Relaxed structures: YScAlN3

A uniaxial stress strained YScAlN3 along [001]. Positive strain is tensile. Indices refer to the conventional cell of the ordered crystal (C2/m). The atoms and the rest of the lattice relaxed, so that the only stress is the imposed one.

YScAlN3 (C2/m), -1.2% uniaxial strain along [001], relaxed in PBE (VASP):
{"group": "C2/m", "cell": {"a": 10.572, "b": 3.235, "c": 8.952, "beta": 114.33}, "sites": [["Al", "4i", 0.1652, 0, 0.8424], ["N", "4i", 0.0158, 0.5, 0.7622], ["N", "4i", 0.1607, 0, 0.5921], ["N", "4i", 0.1713, 0, 0.0697], ["Sc", "2b", 0, 0.5, 0], ["Sc", "2d", 0, 0.5, 0.5], ["Y", "4i", 0.1649, 0, 0.3234]]}

YScAlN3 (C2/m), +1.2% uniaxial strain along [001], relaxed in PBE (VASP):
{"group": "C2/m", "cell": {"a": 10.54, "b": 3.204, "c": 9.169, "beta": 114.88}, "sites": [["Al", "4i", 0.1658, 0, 0.8473], ["N", "4i", 0.0195, 0.5, 0.7663], ["N", "4i", 0.1603, 0, 0.5857], ["N", "4i", 0.1726, 0, 0.0723], ["Sc", "2b", 0, 0.5, 0], ["Sc", "2d", 0, 0.5, 0.5], ["Y", "4i", 0.1649, 0, 0.3239]]}

YScAlN3 (C2/m), +2.4% uniaxial strain along [001], relaxed in PBE (VASP):
{"group": "C2/m", "cell": {"a": 10.531, "b": 3.191, "c": 9.278, "beta": 115.14}, "sites": [["Al", "4i", 0.166, 0, 0.8503], ["N", "4i", 0.0211, 0.5, 0.7684], ["N", "4i", 0.1601, 0, 0.5821], ["N", "4i", 0.1732, 0, 0.0733], ["Sc", "2b", 0, 0.5, 0], ["Sc", "2d", 0, 0.5, 0.5], ["Y", "4i", 0.165, 0, 0.3242]]}

YScAlN3 (C2/m), +2.4% uniaxial strain along [001], other dimensions held, relaxed in PBE (VASP):
{"group": "C2/m", "cell": {"a": 10.598, "b": 3.219, "c": 9.278, "beta": 115.13}, "sites": [["Al", "4i", 0.1652, 0, 0.85], ["N", "4i", 0.02, 0.5, 0.7678], ["N", "4i", 0.1601, 0, 0.5828], ["N", "4i", 0.1728, 0, 0.0726], ["Sc", "2b", 0, 0.5, 0], ["Sc", "2d", 0, 0.5, 0.5], ["Y", "4i", 0.1656, 0, 0.3241]]}
